Relaxed structures: Sc3InN4

One point defect at a time was put into Sc3InN4: N vacancy (next to 1 In and 5 Sc); In-on-Sc antisite (site 1 of 2). The perfect cell has 40 atoms. Its lattice was held, and the atoms relaxed.

Sc3InN4 (I4/mmm), relaxed in r2SCAN:
{"group": "I4/mmm", "cell": {"a": 4.537, "c": 9.101}, "sites": [["In", "2a", 0, 0, 0], ["N", "4c", 0, 0.5, 0], ["N", "4e", 0, 0, 0.2587], ["Sc", "2b", 0, 0, 0.5], ["Sc", "4d", 0, 0.5, 0.25]]}

A neutral N vacancy (next to 1 In and 5 Sc) in Sc3InN4 (I4/mmm), 40-atom cell, relaxed in r2SCAN:
{"group": "I4", "cell": {"a": 10.144, "c": 9.101}, "sites": [["In", "2a", 0, 0, 0.0348], ["In", "8c", 0.0983, 0.2985, 0.4964], ["N", "2a", 0, 0, 0.7388], ["N", "4b", 0, 0.5, 0.4995], ["N", "8c", 0.099, 0.8026, 0.4941], ["N", "8c", 0.0995, 0.2993, 0.7579], ["N", "8c", 0.0999, 0.2993, 0.2395], ["N", "8c", 0.1004, 0.7987, 0.9993], ["Sc", "2a", 0, 0, 0.5099], ["Sc", "4b", 0, 0.5, 0.2492], ["Sc", "8c", 0.0974, 0.8018, 0.7537], ["Sc", "8c", 0.0989, 0.2998, 0.0015], ["Sc", "8c", 0.1071, 0.7881, 0.2475]]}

A neutral N vacancy (next to 1 In and 5 Sc) in Sc3InN4 (I4/mmm), 40-atom cell, relaxed in PBEsol:
{"group": "I4", "cell": {"a": 10.085, "c": 9.057}, "sites": [["In", "2a", 0, 0, 0.0366], ["In", "8c", 0.0984, 0.2987, 0.4965], ["N", "2a", 0, 0, 0.7377], ["N", "4b", 0, 0.5, 0.4996], ["N", "8c", 0.0989, 0.8027, 0.4937], ["N", "8c", 0.0994, 0.2993, 0.7589], ["N", "8c", 0.1001, 0.2994, 0.2385], ["N", "8c", 0.1003, 0.799, 0.9993], ["Sc", "2a", 0, 0, 0.5092], ["Sc", "4b", 0, 0.5, 0.2493], ["Sc", "8c", 0.0974, 0.8019, 0.7538], ["Sc", "8c", 0.099, 0.2998, 0.0014], ["Sc", "8c", 0.1071, 0.7881, 0.2476]]}

A neutral In-on-Sc antisite (site 1 of 2) in Sc3InN4 (I4/mmm), 40-atom cell, relaxed in r2SCAN:
{"group": "I-4", "cell": {"a": 10.144, "c": 9.101}, "sites": [["In", "2b", 0, 0, 0.5], ["In", "2d", 0, 0.5, 0.75], ["In", "8g", 0.1009, 0.2987, 0.0018], ["N", "4e", 0, 0, 0.2411], ["N", "4f", 0, 0.5, 0.0037], ["N", "8g", 0.0991, 0.7992, 0.9991], ["N", "8g", 0.0994, 0.7995, 0.5008], ["N", "8g", 0.0998, 0.2996, 0.2592], ["N", "8g", 0.103, 0.2945, 0.7428], ["Sc", "2a", 0, 0, 0], ["Sc", "2c", 0, 0.5, 0.25], ["Sc", "8g", 0.0997, 0.8, 0.7499], ["Sc", "8g", 0.0999, 0.8001, 0.2497], ["Sc", "8g", 0.1, 0.2998, 0.4998]]}

A neutral In-on-Sc antisite (site 1 of 2) in Sc3InN4 (I4/mmm), 40-atom cell, relaxed in PBEsol:
{"group": "I-4", "cell": {"a": 10.085, "c": 9.057}, "sites": [["In", "2b", 0, 0, 0.5], ["In", "2d", 0, 0.5, 0.75], ["In", "8g", 0.1011, 0.2985, 0.0022], ["N", "4e", 0, 0, 0.24], ["N", "4f", 0, 0.5, 0.0042], ["N", "8g", 0.0989, 0.799, 0.999], ["N", "8g", 0.0993, 0.7995, 0.501], ["N", "8g", 0.0998, 0.2996, 0.2603], ["N", "8g", 0.1036, 0.2937, 0.742], ["Sc", "2a", 0, 0, 0], ["Sc", "2c", 0, 0.5, 0.25], ["Sc", "8g", 0.0996, 0.7999, 0.7498], ["Sc", "8g", 0.0998, 0.8001, 0.2496], ["Sc", "8g", 0.1001, 0.2997, 0.4998]]}
